Computed properties of YGa5Al2O12 (R3)

This crystal was modelled from In3AlO6 (R3; itself made from In2O3 by substitution) by replacing In by Bi, then replacing 83.3% of the Bi by Ga in an ordered pattern, then replacing Bi by Y.

PBEsol: plane-wave DFT (VASP), gave the structure
MACE-MPA-0: machine-learned potential, relaxed for itself

Computing times, on virtual CPUs of a shared server
Method | k-points | One run
PBEsol (VASP) | 4×4×4 | 4.7 min on 1 CPU
MACE-MPA-0 | n/a | under 1 s on 1 CPU
One run is the wall time to compute the 20-atom cell from scratch, at fixed geometry with those k-points, plus any analysis of its bands, orbitals and charges, which differs between methods.

data_YGa5Al2O12
_symmetry_space_group_name_H-M 'R3'
_symmetry_Int_Tables_number 146
_cell_length_a 5.042
_cell_length_b 5.042
_cell_length_c 27.145
_cell_angle_alpha 90
_cell_angle_beta 90
_cell_angle_gamma 120
loop_
_atom_site_label
_atom_site_fract_x
_atom_site_fract_y
_atom_site_fract_z
O1 0.0105 0.3225 0.1215
O2 0.0159 0.3572 0.2925
O3 0.0339 0.6651 0.0421
O4 0.6183 0.0305 0.2108
Al1 0 0 0.9251
Al2 0 0 0.4236
Ga1 0 0 0.6793
Y1 0 0 0.1836
Ga2 0 0 0.5769
Ga3 0 0 0.0716
Ga4 0 0 0.8173
Ga5 0 0 0.3219

Property | Method and value
Band gap (eV) | PBEsol gives 3.05
Formation energy (eV/atom) | PBEsol gives −2.419, MACE-MPA-0 gives −2.445
Volume per atom (Å³) | PBEsol gives 9.96, MACE-MPA-0 gives 10.22
Bulk modulus (GPa) | MACE-MPA-0 gives 190
Harmonic-mean electron mass (m_e) | PBEsol gives 0.291
Harmonic-mean hole mass (m_e) | PBEsol gives 3.11

In PBEsol the gap is indirect; the valence edge is mainly O p; the conduction edge is mainly Ga s and O s. The tight-binding model GFN1-xTB disagrees on the bulk modulus, giving 127 GPa.

At 0 K, MACE-MPA-0 finds no imaginary vibration in a supercell of 80 atoms.